Hf3NbZn8 (P3m1)

Hf3NbZn8 was modelled from Ti3NbZn8 (P3m1) by replacing Ti by Hf.

Method
We optimised the atoms and lattice with plane-wave r2SCAN in VASP, keeping the symmetry. We then ran optPBE-vdW (VASP) on the result. For comparison we relaxed it with the machine-learned potential PET-OMat-S.

Computing times, on virtual CPUs of a shared Intel Xeon server
Method | k-points | One run
r2SCAN (VASP) | 8×8×4 | not given
r2SCAN (GPAW) | 8×8×4 | 23 min on 8 CPUs
optPBE-vdW (VASP) | 8×8×4 | not given
PET-OMat-S | n/a | under 1 s on 1 CPU
PBEsol+DMFT (w2dynamics) | 8×8×4 | not given
One run is the wall time to compute the 12-atom cell from scratch, at fixed geometry with those k-points, plus any analysis of its bands, orbitals and charges, which differs between methods. DMFT's k-points and times are for primitive cells, which can have fewer atoms, and one run covers its bands and all the iterations of its loop.

optPBE-vdW is a nonlocal van der Waals functional whose exchange was fitted to molecular dimers. The density of states is a broadened average over interpolated bands, and can be 20% or more from the value at the Fermi level itself.

Structure
The crystal is trigonal (P3m1). Its primitive cell in POSCAR format:
Hf3NbZn8
1.0
5.1356 0 0
-2.5678 4.4475 0
0 0 8.2817
Hf Zn Nb
3 8 1
Direct
0 0 0.9916
0 0 0.3684
0.3333 0.6667 0.5127
0.6667 0.3333 0.4344
0.6667 0.3333 0.9328
0.494 0.506 0.1819
0.494 0.988 0.1819
0.012 0.506 0.1819
0.838 0.162 0.6863
0.838 0.6761 0.6863
0.3239 0.162 0.6863
0.3333 0.6667 0.8668

Properties
Formation energy (eV/atom): r2SCAN gives −0.235, PET-OMat-S gives −0.197
Volume per atom (Å³): r2SCAN gives 15.76, PET-OMat-S gives 16.20
Bulk modulus (GPa): PET-OMat-S gives 114
Density of states within 0.4 eV of E_F (states/eV per atom): r2SCAN gives 0.80, optPBE-vdW gives 0.87

It has no band gap in r2SCAN, and the states at the Fermi level are mainly Hf d and Nb d. Dynamical mean-field theory (PBEsol+DMFT in w2dynamics; U = 3 eV and J = 0.48 eV on Nb d) describes the paramagnet at 600 K. Such results depend on U and J. The paramagnet is a Fermi liquid. It has a mass enhancement of 1.1 and no large unscreened d moment.

Stability
At 0 K, PET-OMat-S finds no imaginary vibration in a supercell of 48 atoms.